Relaxed structures: FePtNi

In FePtNi, every Ni atom was replaced by Co or Pd. Each began in the structure of FePtNi, and the atoms and the lattice relaxed within its symmetry.

FePtNi (P3m1), spin-polarized, relaxed in PBE (VASP):
{"group": "P3m1", "cell": {"a": 2.678, "c": 6.347}, "sites": [["Fe", "1a", 0, 0, 0.9873], ["Ni", "1c", "2/3", "1/3", 0.6811], ["Pt", "1b", "1/3", "2/3", 0.3316]]}

FePtCo (P3m1), spin-polarized, relaxed in PBE (VASP):
{"group": "P3m1", "cell": {"a": 2.703, "c": 6.246}, "sites": [["Co", "1c", "2/3", "1/3", 0.6857], ["Fe", "1a", 0, 0, 0.9827], ["Pt", "1b", "1/3", "2/3", 0.3316]]}

FePtPd (P3m1), held on the lattice of FePtNi, spin-polarized, relaxed in PBE (VASP):
{"group": "P3m1", "cell": {"a": 2.678, "c": 6.347}, "sites": [["Fe", "1a", 0, 0, 0.9982], ["Pd", "1c", "2/3", "1/3", 0.6815], ["Pt", "1b", "1/3", "2/3", 0.3203]]}
